Crystal record: InGa3B4As6Sb2 (P1)

InGa3B4As6Sb2 was modelled from In2B2As3Sb (Cm; itself made from InAs by substitution) by replacing 75% of the In by Ga in an ordered pattern.

How was it computed?
r2SCAN: meta-GGA DFT (VASP), gave the structure
PBEsol: plane-wave DFT (VASP), relaxed for itself

Computing times, on virtual CPUs of a shared Intel Xeon server
Method | k-points | One run
r2SCAN (VASP) | 5×5×5 | not given
PBEsol (VASP) | 5×5×5 | not given
r2SCAN+D3(BJ) (GPAW) | 5×5×5 | 21 min on 8 CPUs
One run is the wall time to compute the 16-atom cell from scratch, at fixed geometry with those k-points, plus any analysis of its bands, orbitals and charges, which differs between methods.

Optical values are for the mean permittivity over polarisations, from direct transitions, broadened by 0.1 eV or more, and lack excitons, local fields and phonons. They have a k-mesh of their own (8×8×8), which can leave them a few per cent off. Free electrons have Gaussian fillings of 0.2 eV here, and an assumed damping of 0.1 eV. In tests on transparent crystals, the index at 589 nm was typically 11% too high in PBEsol and 6% too high in r2SCAN. In tests on known metals, the reflectance of orange or red light was typically 5 points off, but up to 30 in coloured ones such as copper and gold. In tests on known crystals, the index and extinction at 193 nm were typically 0.1 off, and at times 0.6.

Where are the atoms?
The crystal is triclinic (P1). Its primitive cell in POSCAR format:
InGa3B4As6Sb2
1.0
-6.3171 1.884 -0.0235
0.0003 7.5367 -0.0014
1.1236 -3.7672 -6.627
B As Ga In Sb
4 6 3 1 2
Direct
0.0938 0.8106 0.1727
0.0942 0.3155 0.1727
0.6424 0.0609 0.9451
0.6386 0.5651 0.9473
0.9786 0.0113 0.0155
0.9726 0.5211 0.0249
0.0119 0.9687 0.4601
0.0124 0.4852 0.4609
0.5547 0.2564 0.7902
0.5357 0.7593 0.7863
0.6296 0.0659 0.4489
0.6292 0.5699 0.451
0.138 0.8102 0.6899
0.1406 0.3121 0.6957
0.4613 0.7438 0.2193
0.4665 0.2443 0.2197

In has 4 As at 2.55 to 2.61 Å; B has 3 As at 2.08 to 2.25 and 1 Sb at 2.29 to 2.32 Å.

What does the calculation predict?
Property | Method and value
Formation energy (eV/atom) | r2SCAN gives 0.019, PBEsol gives 0.108
Volume per atom (Å³) | r2SCAN gives 19.73, PBEsol gives 19.49
Reflectance at 589 nm (%) | r2SCAN gives 37.1, PBEsol gives 42.2
Refractive index at 589 nm | r2SCAN gives 4.08, PBEsol gives 4.56
Extinction coefficient at 193 nm | r2SCAN gives 2.84, PBEsol gives 2.71

It has no band gap in r2SCAN.